Magnetic moments of LuFe10P2 (P4/nmm)

The starting structure is that of TbNi10Si2 (P4/nmm), with Ni replaced by Fe, Tb replaced by Lu, and Si replaced by P.

VASP relaxed the atoms and the lattice in PBE, with PBE PAW potentials (P, Fe_pv, Lu_3), a 520 eV cutoff, Gaussian smearing of 0.1 eV and 3×3×6 k-points along the computed cell's own vectors. The spins are collinear and spin–orbit coupling is left out, so no moment has an orbital part. An atom's moment is the part within a sphere round it, so the atoms' moments needn't add up to the cell's. In a test, such moments on V to Ni lay typically 0.2 to 0.4 μB from measured ordered moments.

Computing times, on virtual CPUs of a shared Intel Xeon server
Method | k-points | Work | Runs | Total CPU time
PBE (VASP) | 3×3×6 | 1 cell of 26 atoms, relaxed | 3 | 2.4 h
A total includes any relaxation, mostly from another method's geometry, and further runs for band edges, spin states, other properties or references, whose cells and meshes can differ.

The PBE formation energy is against the pure elements, each relaxed by the same method, and has no fitted corrections. In a test on known compounds, such values lay typically 0.05 eV per atom from measured enthalpies, and over 0.18 in one case of ten. It doesn't show whether the crystal is stable against other compounds.

The crystal is tetragonal (P4/nmm). Its 26-atom cell in fractional coordinates:
a, b, c = 8.215, 8.215, 4.657 Å; α, β, γ = 90°, 90°, 90°
P 0.75 0.75 0.5
P 0.25 0.25 0.5
P 0.75 0.25 0.5
P 0.25 0.75 0.5
Fe 0.25 0.25 0
Fe 0.25 0.75 0
Fe 0.5 0.22 0.2675
Fe 0.75 0.75 0
Fe 0.75 0.25 0
Fe 0.5 0.78 0.2675
Fe 0.3576 0.5 0.2454
Fe 0 0.1424 0.2454
Fe 0 0.8576 0.2454
Fe 0.6424 0.5 0.2454
Fe 0.1424 0 0.7546
Fe 0.8576 0 0.7546
Fe 0.5 0.3576 0.7546
Fe 0.5 0.6424 0.7546
Fe 0.78 0.5 0.7325
Fe 0 0.72 0.7325
Fe 0 0.28 0.7325
Fe 0.22 0.5 0.7325
Fe 0.72 0 0.2675
Fe 0.28 0 0.2675
Lu 0.5 0 0.7731
Lu 0 0.5 0.2269

Spin moments in μB, in the same order of atoms:
PBE: −0.06 −0.06 −0.06 −0.06 1.80 1.80 1.88 1.80 1.80 1.88 2.33 2.33 2.33 2.33 2.33 2.33 2.33 2.33 1.88 1.88 1.88 1.88 1.88 1.88 −0.30 −0.30

Net spin moment of the 26-atom cell: PBE gives 39.33 μB
Formation energy: PBE gives −0.294 eV/atom
Volume: PBE gives 12.09 Å³ per atom

In PBE the state given has parallel spins, and no gap or one of under 0.1 eV. Its spins started with sizes of 3 μB on Fe. The crystal was relaxed from a start with parallel spins. No other order was tried, so the true one is left open. The relaxation kept the symmetry of the atoms and their starting spins. Any distortions of under 0.02 Å were then averaged out.